Relaxed structures: CaIn2O4

In CaIn2O4, a fraction x of the Ca atoms was replaced by Mg. Every composition used one cell of 14 atoms with 2 of these sites, and the atoms and the lattice relaxed.

CaIn2O4 (P21/m), relaxed in vdW-DF3-opt2 (Quantum ESPRESSO):
{"group": "P2_1/m", "cell": {"a": 6.304, "b": 4.33, "c": 7.32, "beta": 95.3}, "sites": [["Ca", "2e", 0.2722, 0.75, 0.4293], ["In", "2e", 0.1342, 0.25, 0.1283], ["In", "2e", 0.3629, 0.75, 0.8611], ["O", "2e", 0.0863, 0.75, 0.6736], ["O", "2e", 0.1421, 0.75, 0.0924], ["O", "2e", 0.3675, 0.25, 0.9293], ["O", "2e", 0.4082, 0.25, 0.3475]]}

CaIn2O4 (P21/m), relaxed in PBEsol+D3(BJ) (SIESTA):
{"group": "P2_1/m", "cell": {"a": 6.22, "b": 4.306, "c": 7.34, "beta": 97.0}, "sites": [["Ca", "2e", 0.2626, 0.75, 0.4289], ["In", "2e", 0.14, 0.25, 0.1272], ["In", "2e", 0.3583, 0.75, 0.8573], ["O", "2e", 0.0701, 0.75, 0.6671], ["O", "2e", 0.1458, 0.75, 0.0908], ["O", "2e", 0.3659, 0.25, 0.926], ["O", "2e", 0.4161, 0.25, 0.3499]]}

CaMgIn4O8 (Pm), relaxed in PBEsol (our DFT code) (doubtful: two programs disagree under PBEsol):
{"group": "Pm", "cell": {"a": 6.414, "b": 4.271, "c": 7.051, "beta": 90.76}, "sites": [["Ca", "1a", 0.7003, 0, 0.5768], ["In", "1a", 0.1257, 0, 0.1521], ["In", "1a", 0.6264, 0, 0.1312], ["In", "1b", 0.3687, 0.5, 0.8654], ["In", "1b", 0.8882, 0.5, 0.8614], ["Mg", "1b", 0.3268, 0.5, 0.4514], ["O", "1a", 0.3664, 0, 0.9357], ["O", "1a", 0.3853, 0, 0.361], ["O", "1a", 0.8595, 0, 0.8929], ["O", "1a", 0.8721, 0, 0.3211], ["O", "1b", 0.1252, 0.5, 0.6599], ["O", "1b", 0.1342, 0.5, 0.0942], ["O", "1b", 0.59, 0.5, 0.6361], ["O", "1b", 0.6312, 0.5, 0.0608]]}

CaMgIn4O8 (Pm), relaxed in vdW-DF3-opt2 (Quantum ESPRESSO) (doubtful: it relaxed to a cell whose proportions differ from the given one's by over 8%):
{"group": "Pm", "cell": {"a": 6.448, "b": 4.378, "c": 6.806, "beta": 90.04}, "sites": [["Ca", "1b", 0.6638, 0.5, 0.4173], ["In", "1a", 0.371, 0, 0.1295], ["In", "1a", 0.8807, 0, 0.1574], ["In", "1b", 0.12, 0.5, 0.8521], ["In", "1b", 0.6289, 0.5, 0.8672], ["Mg", "1a", 0.3049, 0, 0.5799], ["O", "1a", 0.1344, 0, 0.3397], ["O", "1a", 0.1609, 0, 0.8715], ["O", "1a", 0.5983, 0, 0.3627], ["O", "1a", 0.64, 0, 0.9352], ["O", "1b", 0.3752, 0.5, 0.0747], ["O", "1b", 0.3806, 0.5, 0.6388], ["O", "1b", 0.8696, 0.5, 0.6675], ["O", "1b", 0.8717, 0.5, 0.1064]]}

CaMgIn4O8 (Pm), relaxed in PBEsol+D3(BJ) (SIESTA) (doubtful: it relaxed to a cell whose proportions differ from the given one's by over 8%):
{"group": "Pm", "cell": {"a": 6.401, "b": 4.389, "c": 6.73, "beta": 90.46}, "sites": [["Ca", "1a", 0.6654, 0, 0.5886], ["In", "1a", 0.1196, 0, 0.1476], ["In", "1a", 0.6285, 0, 0.1355], ["In", "1b", 0.3711, 0.5, 0.8668], ["In", "1b", 0.8836, 0.5, 0.8482], ["Mg", "1b", 0.3133, 0.5, 0.4172], ["O", "1a", 0.3751, 0, 0.9214], ["O", "1a", 0.3815, 0, 0.3629], ["O", "1a", 0.8699, 0, 0.8954], ["O", "1a", 0.8723, 0, 0.3393], ["O", "1b", 0.1304, 0.5, 0.654], ["O", "1b", 0.154, 0.5, 0.1207], ["O", "1b", 0.5983, 0.5, 0.6327], ["O", "1b", 0.6371, 0.5, 0.07]]}

MgIn2O4 (P21/m), relaxed in r2SCAN (our DFT code):
{"group": "P2_1/m", "cell": {"a": 6.655, "b": 4.235, "c": 6.732, "beta": 99.6}, "sites": [["In", "2e", 0.1033, 0.75, 0.3572], ["In", "2e", 0.2405, 0.75, 0.8588], ["Mg", "2e", 0.4375, 0.25, 0.633], ["O", "2e", 0.0421, 0.25, 0.3607], ["O", "2e", 0.2122, 0.25, 0.8033], ["O", "2e", 0.3152, 0.75, 0.1608], ["O", "2e", 0.3858, 0.75, 0.5892]]}

MgIn2O4 (P21/m), relaxed in PBEsol (our DFT code):
{"group": "P2_1/m", "cell": {"a": 6.669, "b": 4.246, "c": 6.715, "beta": 99.52}, "sites": [["In", "2e", 0.1036, 0.75, 0.3576], ["In", "2e", 0.2389, 0.75, 0.8594], ["Mg", "2e", 0.4356, 0.25, 0.6325], ["O", "2e", 0.042, 0.25, 0.3602], ["O", "2e", 0.2104, 0.25, 0.8032], ["O", "2e", 0.3161, 0.75, 0.1616], ["O", "2e", 0.3858, 0.75, 0.5899]]}

MgIn2O4 (P21/m), relaxed in vdW-DF3-opt2 (Quantum ESPRESSO):
{"group": "P2_1/m", "cell": {"a": 6.672, "b": 4.258, "c": 6.739, "beta": 99.46}, "sites": [["In", "2e", 0.1042, 0.75, 0.3569], ["In", "2e", 0.2393, 0.75, 0.8604], ["Mg", "2e", 0.4341, 0.25, 0.6316], ["O", "2e", 0.0432, 0.25, 0.3604], ["O", "2e", 0.2099, 0.25, 0.8039], ["O", "2e", 0.3185, 0.75, 0.1619], ["O", "2e", 0.3862, 0.75, 0.5901]]}

MgIn2O4 (P21/m), relaxed in PBEsol+D3(BJ) (SIESTA):
{"group": "P2_1/m", "cell": {"a": 6.477, "b": 4.31, "c": 6.712, "beta": 101.51}, "sites": [["In", "2e", 0.1038, 0.75, 0.3504], ["In", "2e", 0.2522, 0.75, 0.8632], ["Mg", "2e", 0.4084, 0.25, 0.6091], ["O", "2e", 0.055, 0.25, 0.3706], ["O", "2e", 0.2144, 0.25, 0.8151], ["O", "2e", 0.3316, 0.75, 0.1686], ["O", "2e", 0.388, 0.75, 0.592]]}
